Monoclinic CdGa2AsPI2 from first principles

This crystal was built from CdGa2P2I2 (C2; itself made from ZnGa2S4 by substitution) by rearranging the Ga and Cd atoms into a pattern of space group C2, then replacing 50% of the P by As in an ordered pattern.

PBE: plane-wave DFT (VASP), gave the structure
HSE06@PBE: hybrid DFT (GPAW), at the PBE geometry
PET-OMat-S: machine-learned potential, relaxed for itself

Computing times, on virtual CPUs of a shared server
Method | k-points | One run
PBE (VASP) | 5×5×5 | not given
MS2 (GPAW) | 5×5×5 | 9.7 min on 2 CPUs
HSE06@PBE (GPAW) | 3×3×3 | 2.7 min on 2 CPUs
PET-OMat-S | n/a | under 1 s on 1 CPU
One run is the wall time to compute the 7-atom cell from scratch, at fixed geometry with those k-points, plus any analysis of its bands, orbitals and charges, which differs between methods.

Spin-orbit coupling is left out of the properties listed below, though the crystal holds I. The formation energy's elemental references include the I2 molecule and orthorhombic P.

The crystal is monoclinic (Cm). Its primitive cell in extended XYZ format, in Å:
7
Lattice="3.1702 -6.3988 -3.0063 -2.7138 -6.3648 -2.9349 0.3833 -0.034 -5.8719" pbc="T T T"
As -0.892 -7.891 -4.662
P 1.812 -8.032 -7.226
Cd 0.382 -0.886 -5.87
Ga 0.632 -9.262 -8.825
Ga 0.175 -2.863 -2.957
I 1.726 -4.747 -4.484
I -0.932 -4.747 -7.287

Property | Method and value
Band gap (eV) | PBE gives 0.47, HSE06@PBE gives 1.07
Formation energy (eV/atom) | PBE gives −0.264, PET-OMat-S gives −0.263
Volume per atom (Å³) | PBE gives 31.39, PET-OMat-S gives 31.56
Bulk modulus (GPa) | PBE gives 19, PET-OMat-S gives 17
Harmonic-mean electron mass (m_e) | PBE gives 0.242

In PBE the gap is direct; the valence edge is mainly P p and As p.

At 0 K, PBE finds no imaginary vibration at the zone centre.